Triclinic Nd2W2O9 from first principles

Nd2W2O9 was derived from La2W2O9 (P-1) by replacing La by Nd.

We optimised the atoms and lattice with plane-wave PBEsol in our DFT code, keeping the symmetry. We then ran the hybrid r2SCANh (our DFT code) on the result. For comparison we relaxed it with the machine-learned potential MACE-MPA-0+D3(BJ).

Computing times, on virtual CPUs of a shared AMD EPYC server
Method | k-points | One run
PBEsol (our DFT code) | 3×3×3 | 54 s on 12 CPUs
r2SCAN (VASP) | 3×3×3 | not given
MGGAC (VASP) | 3×3×3 | not given
r2SCANh (our DFT code) | 2×2×2 | 48 min on 4 CPUs
MACE-MPA-0+D3(BJ) | n/a | under 1 s on 1 CPU
One run is the wall time to compute the 26-atom cell from scratch, at fixed geometry with those k-points, plus any analysis of its bands, orbitals and charges, which differs between methods.

Spin-orbit coupling is left out of the properties listed below, though the crystal holds W. PBEsol: Without U the 4f levels lie too near the Fermi level. r2SCANh: An open 4f shell can settle in one of several states, which need not be the lowest. r2SCANh is a global hybrid on r2SCAN. The spins were started parallel, and another order may lie lower.

The crystal is triclinic, P-1 (No. 2), with a = 6.830 Å, b = 7.100 Å, c = 7.328 Å, α = 71.1°, β = 84.3°, γ = 82.9°. Its sites are O 2i (0.001, 0.239, 0.097), 2i (0.170, 0.487, 0.749), 2i (0.144, 0.644, 0.370), 2i (0.818, 0.093, 0.461), 2i (0.235, 0.062, 0.849), 2i (0.316, 0.427, 0.091), 2i (0.351, 0.065, 0.214), 2i (0.467, 0.299, 0.469), 2i (0.473, 0.736, 0.144); Nd 2i (0.117, 0.280, 0.390), 2i (0.651, 0.263, 0.157); W 2i (0.227, 0.265, 0.946), 2i (0.342, 0.794, 0.362).

Property | Method and value
Band gap (eV) | PBEsol gives 0.25, r2SCANh gives 3.68
Formation energy (eV/atom) | PBEsol gives −2.768
Spin moment per atom (μB) | PBEsol gives 0.46, r2SCANh gives 0.46
Volume per atom (Å³) | PBEsol gives 12.80, MACE-MPA-0+D3(BJ) gives 13.36

The PBEsol gap is so narrow that the bands may be crossed or inverted.

At 0 K, MACE-MPA-0+D3(BJ) finds no imaginary vibration in a supercell of 52 atoms.